Relaxed structures: TaS2H

In TaS2H, every S atom was replaced by Se or Te. Each began in the structure of TaS2H, and the atoms and the lattice relaxed within its symmetry.

TaS2H (R3m), relaxed in r2SCAN+rVV10 (VASP):
{"group": "R3m", "cell": {"a": 3.329, "c": 18.967}, "sites": [["H", "3a", 0, 0, 0.3332], ["S", "3a", 0, 0, 0.5809], ["S", "3a", 0, 0, 0.7525], ["Ta", "3a", 0, 0, 0.0001]]}

TaSe2H (R3m), relaxed in r2SCAN+rVV10 (VASP):
{"group": "R3m", "cell": {"a": 3.427, "c": 20.136}, "sites": [["H", "3a", 0, 0, 0.6668], ["Se", "3a", 0, 0, 0.2465], ["Se", "3a", 0, 0, 0.4201], ["Ta", "3a", 0, 0, 0.9999]]}

TaTe2H (R3m), relaxed in rev-vdW-DF2 (Quantum ESPRESSO):
{"group": "R3m", "cell": {"a": 3.601, "c": 21.95}, "sites": [["H", "3a", 0, 0, 0.3331], ["Ta", "3a", 0, 0, 0.0002], ["Te", "3a", 0, 0, 0.5783], ["Te", "3a", 0, 0, 0.7551]]}

TaTe2H (R3m), relaxed in r2SCAN+rVV10 (VASP):
{"group": "R3m", "cell": {"a": 3.602, "c": 22.167}, "sites": [["H", "3a", 0, 0, 0.6668], ["Ta", "3a", 0, 0, 0.9999], ["Te", "3a", 0, 0, 0.2465], ["Te", "3a", 0, 0, 0.4201]]}

TaSe2H (R3m), held on the lattice of TaS2H, relaxed in r2SCAN+D3(BJ) (VASP):
{"group": "R3m", "cell": {"a": 3.324, "c": 18.834}, "sites": [["H", "3a", 0, 0, 0.3329], ["Se", "3a", 0, 0, 0.5736], ["Se", "3a", 0, 0, 0.7599], ["Ta", "3a", 0, 0, 0.0003]]}

TaSe2H (R3m), held on the lattice of TaS2H, relaxed in rev-vdW-DF2 (Quantum ESPRESSO):
{"group": "R3m", "cell": {"a": 3.328, "c": 18.845}, "sites": [["H", "3a", 0, 0, 0.6672], ["Se", "3a", 0, 0, 0.2393], ["Se", "3a", 0, 0, 0.4272], ["Ta", "3a", 0, 0, 0.9996]]}

TaSe2H (R3m), held on the lattice of TaS2H, relaxed in r2SCAN+rVV10 (VASP):
{"group": "R3m", "cell": {"a": 3.329, "c": 18.963}, "sites": [["H", "3a", 0, 0, 0.3329], ["Se", "3a", 0, 0, 0.574], ["Se", "3a", 0, 0, 0.7595], ["Ta", "3a", 0, 0, 0.0003]]}
